Relaxed structures: TiMnCoGa

Superlattices of TiMnCoGa and ZrMnCoGa were built with (001) interfaces. Each has n planes of Ti and then n of Zr, and n was varied. Each stands free: its atoms and lattice relaxed, so the two kinds of layer share one in-plane lattice. The two pure crystals are given unstrained, in the same structure.

TiMnCoGa (F-43m), spin-polarized, relaxed in PBEsol (GPAW):
{"group": "F-43m", "cell": {"a": 5.799}, "sites": [["Co", "4d", 0.25, 0.25, 0.75], ["Ga", "4b", 0, 0, 0.5], ["Mn", "4c", 0.25, 0.25, 0.25], ["Ti", "4a", 0, 0, 0]]}

ZrTiMn2Co2Ga2 (P-4m2), 2 + 2 superlattice, spin-polarized, relaxed in PBEsol (GPAW):
{"group": "P-4m2", "cell": {"a": 4.173, "c": 11.838}, "sites": [["Co", "1a", 0, 0, 0], ["Co", "1d", 0, 0, 0.5], ["Co", "2f", 0.5, 0.5, 0.2401], ["Ga", "2g", 0, 0.5, 0.1191], ["Ga", "2g", 0, 0.5, 0.6312], ["Mn", "1b", 0.5, 0.5, 0], ["Mn", "1c", 0.5, 0.5, 0.5], ["Mn", "2e", 0, 0, 0.2389], ["Ti", "2g", 0, 0.5, 0.8785], ["Zr", "2g", 0, 0.5, 0.3705]]}
